Relaxed structures: K3LaF6

Films of K3LaF6 with (010) faces were cut to different thicknesses. Each has the bulk's composition, and bare surfaces. Indices refer to the conventional cell of the ordered crystal (C2/m). The in-plane lattice was held at the bulk's, and all atoms relaxed.

The (010) surface of K3LaF6 (C2/m), 6.7 Å film, relaxed in HSE06:
20
Lattice="9.4799 -0.0175 0 -0.0517 6.58 0 0 0 19.4942" pbc="T T F"
F 0.771 1.54 6.98
F 8.658 5.023 6.98
K 4.714 3.281 7.856
La -0.026 3.29 8.119
F 7.222 2.517 8.321
F 2.207 4.045 8.321
K 2.079 0.045 8.569
K 7.35 6.517 8.569
F 4.17 1.433 9.524
F 5.259 5.129 9.524
F 0.544 1.848 9.97
F 8.884 4.715 9.97
K 2.635 3.236 10.925
K 6.793 3.326 10.925
F 6.972 0.747 11.174
F 2.456 5.816 11.174
La 4.74 -0.009 11.376
K 0 0 11.638
F 3.944 1.741 12.515
F 5.485 4.821 12.515

The (010) surface of K3LaF6 (C2/m), 6.7 Å film, relaxed in PBEsol:
20
Lattice="9.3697 0 0 -0.0389 6.5156 0 0 0 19.4942" pbc="T T F"
F 0.771 1.512 7
F 8.56 5.003 7
K 4.665 3.258 7.863
La -0.019 3.258 8.13
F 7.128 2.511 8.34
F 2.203 4.005 8.34
K 2.053 0.045 8.596
K 7.278 6.471 8.596
F 4.128 1.434 9.521
F 5.203 5.082 9.521
F 0.538 1.824 9.973
F 8.793 4.692 9.973
K 2.613 3.213 10.898
K 6.718 3.302 10.898
F 6.907 0.747 11.155
F 2.423 5.769 11.155
La 4.685 0 11.364
K 0 0 11.631
F 3.895 1.745 12.494
F 5.436 4.77 12.494

The (010) surface of K3LaF6 (C2/m), 6.7 Å film, relaxed in r2SCAN:
20
Lattice="9.3694 -0.0018 0 -0.0402 6.5552 0 0 0 19.4942" pbc="T T F"
F 0.757 1.504 6.989
F 8.573 5.05 6.989
K 4.665 3.277 7.834
La -0.02 3.278 8.115
F 7.113 2.535 8.34
F 2.216 4.019 8.34
K 2.041 0.032 8.602
K 7.288 6.521 8.602
F 4.139 1.448 9.525
F 5.191 5.106 9.525
F 0.526 1.829 9.97
F 8.803 4.725 9.97
K 2.624 3.244 10.892
K 6.706 3.309 10.892
F 6.921 0.74 11.154
F 2.408 5.813 11.154
La 4.685 -0.001 11.379
K 0 0 11.66
F 3.908 1.773 12.505
F 5.421 4.781 12.505

The (010) surface of K3LaF6 (C2/m), 10.0 Å film, relaxed in HSE06:
30
Lattice="9.4799 -0.0175 0 -0.0517 6.58 0 0 0 22.8213" pbc="T T F"
F 0.865 1.541 6.777
F 8.563 5.022 6.777
La -0.026 3.29 7.855
F 7.244 2.467 8.187
K 4.714 3.281 8.172
F 2.184 4.096 8.187
K 1.997 0.053 8.464
K 7.431 6.509 8.464
F 0.396 1.824 9.706
F 9.032 4.739 9.706
F 3.931 1.437 9.771
F 5.497 5.126 9.771
K 0 0 11.411
La 4.74 -0.009 11.411
F 6.902 0.842 11.411
K 1.956 3.169 11.411
K 7.472 3.394 11.411
F 2.527 5.72 11.411
F 3.931 1.437 13.05
F 0.396 1.824 13.115
F 9.032 4.739 13.115
F 5.497 5.126 13.05
K 1.997 0.053 14.357
K 7.431 6.509 14.357
F 7.244 2.467 14.634
K 4.714 3.281 14.649
F 2.184 4.096 14.634
La -0.026 3.29 14.966
F 0.865 1.541 16.045
F 8.563 5.022 16.045

The (010) surface of K3LaF6 (C2/m), 10.0 Å film, relaxed in PBEsol:
30
Lattice="9.3697 0 0 -0.0389 6.5156 0 0 0 22.8213" pbc="T T F"
F 0.858 1.502 6.828
F 8.473 5.014 6.828
La -0.019 3.258 7.887
F 7.153 2.47 8.243
K 4.665 3.258 8.21
F 2.178 4.045 8.243
K 1.956 0.041 8.526
K 7.375 6.475 8.526
F 0.376 1.804 9.733
F 8.955 4.712 9.733
F 3.869 1.436 9.785
F 5.462 5.08 9.785
K 0 0 11.411
La 4.685 0 11.411
F 6.839 0.843 11.411
K 1.928 3.143 11.411
K 7.403 3.372 11.411
F 2.492 5.673 11.411
F 3.869 1.436 13.036
F 5.462 5.08 13.036
F 0.376 1.804 13.088
F 8.955 4.712 13.088
K 1.956 0.041 14.295
K 7.375 6.475 14.295
F 7.153 2.47 14.578
K 4.665 3.258 14.611
F 2.178 4.045 14.578
La -0.019 3.258 14.935
F 0.858 1.502 15.993
F 8.473 5.014 15.993

The (010) surface of K3LaF6 (C2/m), 10.0 Å film, relaxed in r2SCAN:
30
Lattice="9.3694 -0.0018 0 -0.0402 6.5552 0 0 0 22.8213" pbc="T T F"
F 0.854 1.485 6.837
F 8.475 5.068 6.837
La -0.02 3.278 7.872
K 4.665 3.277 8.193
F 7.142 2.507 8.282
F 2.187 4.047 8.282
K 1.929 0.015 8.573
K 7.4 6.539 8.573
F 0.332 1.815 9.737
F 8.998 4.738 9.737
F 3.855 1.447 9.782
F 5.474 5.106 9.782
K 0 0 11.411
La 4.685 -0.001 11.411
F 6.862 0.827 11.411
K 1.905 3.183 11.411
K 7.424 3.371 11.411
F 2.467 5.727 11.411
F 3.855 1.447 13.039
F 5.474 5.106 13.039
F 0.332 1.815 13.085
F 8.998 4.738 13.085
K 1.929 0.015 14.248
K 7.4 6.539 14.248
F 7.142 2.507 14.539
F 2.187 4.047 14.539
K 4.665 3.277 14.628
La -0.02 3.278 14.949
F 0.854 1.485 15.984
F 8.475 5.068 15.984

The (010) surface of K3LaF6 (C2/m), 13.3 Å film, relaxed in HSE06:
40
Lattice="9.4799 -0.0175 0 -0.0517 6.58 0 0 0 26.1484" pbc="T T F"
F 0.74 1.492 6.849
F 8.688 5.07 6.849
La -0.026 3.29 7.926
K 4.714 3.281 8.063
F 7.224 2.565 8.252
F 2.204 3.998 8.252
K 7.606 0.024 8.543
K 1.822 6.539 8.543
F 3.877 1.439 9.654
F 5.551 5.123 9.654
F 0.311 1.777 9.778
F 9.117 4.786 9.778
F 6.866 0.93 11.212
K 2.151 3.049 11.162
K 7.277 3.514 11.162
F 2.562 5.632 11.212
La 4.74 -0.009 11.283
K 0 0 11.661
F 3.934 1.477 12.855
F 5.494 5.086 12.855
F 0.78 1.804 13.293
F 8.648 4.758 13.293
K 4.714 3.281 14.487
F 7.328 2.334 14.937
La -0.026 3.29 14.866
F 2.101 4.229 14.937
K 2.563 0.232 14.987
K 6.865 6.33 14.987
F 4.403 1.505 16.37
F 5.025 5.058 16.37
F 0.837 1.842 16.494
F 8.591 4.721 16.494
K 6.588 3.24 17.605
K 2.84 3.323 17.605
F 6.97 0.699 17.896
F 2.458 5.864 17.896
K 0 0 18.085
La 4.74 -0.009 18.223
F 3.974 1.789 19.299
F 5.454 4.773 19.299

The (010) surface of K3LaF6 (C2/m), 13.3 Å film, relaxed in PBEsol:
40
Lattice="9.3697 0 0 -0.0389 6.5156 0 0 0 26.1484" pbc="T T F"
F 0.745 1.46 6.914
F 8.585 5.056 6.914
La -0.019 3.258 7.973
K 4.665 3.258 8.119
F 7.135 2.567 8.333
F 2.195 3.948 8.333
K 7.531 0.05 8.625
K 1.8 6.466 8.625
F 3.82 1.442 9.69
F 5.511 5.074 9.69
F 0.283 1.753 9.82
F 9.048 4.763 9.82
F 6.805 0.928 11.227
K 2.113 3.032 11.163
K 7.218 3.484 11.163
F 2.526 5.588 11.227
La 4.685 0 11.305
K 0 0 11.691
F 3.875 1.462 12.877
F 5.456 5.053 12.877
F 0.79 1.795 13.272
F 8.54 4.72 13.272
K 4.665 3.258 14.458
La -0.019 3.258 14.843
F 7.23 2.33 14.921
F 2.101 4.186 14.921
K 2.552 0.226 14.985
K 6.778 6.29 14.985
F 4.382 1.505 16.329
F 4.949 5.011 16.329
F 0.846 1.816 16.459
F 8.485 4.7 16.459
K 6.505 3.208 17.524
K 2.826 3.308 17.524
F 6.9 0.691 17.815
F 2.431 5.825 17.815
K 0 0 18.03
La 4.685 0 18.176
F 3.92 1.798 19.234
F 5.411 4.718 19.234

The (010) surface of K3LaF6 (C2/m), 13.3 Å film, relaxed in r2SCAN:
40
Lattice="9.3694 -0.0018 0 -0.0402 6.5552 0 0 0 26.1484" pbc="T T F"
F 0.706 1.443 6.922
F 8.623 5.111 6.922
La -0.02 3.278 7.976
K 4.665 3.277 8.094
F 7.123 2.601 8.373
F 2.206 3.952 8.373
K 7.557 0.07 8.644
K 1.772 6.483 8.644
F 3.81 1.445 9.666
F 5.519 5.109 9.666
F 0.269 1.762 9.834
F 9.061 4.791 9.834
F 6.825 0.923 11.235
K 2.119 3.048 11.172
K 7.21 3.505 11.172
F 2.504 5.63 11.235
La 4.685 -0.001 11.293
K 0 0 11.703
F 3.861 1.485 12.857
F 5.468 5.068 12.857
F 0.803 1.792 13.292
F 8.526 4.762 13.292
K 4.665 3.277 14.445
F 7.209 2.352 14.913
La -0.02 3.278 14.855
F 2.12 4.202 14.913
K 2.545 0.228 14.976
K 6.784 6.325 14.976
F 4.396 1.514 16.315
F 4.933 5.039 16.315
F 0.854 1.832 16.482
F 8.475 4.722 16.482
K 6.477 3.204 17.505
K 2.852 3.349 17.505
F 6.911 0.674 17.775
F 2.419 5.88 17.775
K 0 0 18.055
La 4.685 -0.001 18.172
F 3.959 1.834 19.226
F 5.371 4.719 19.226
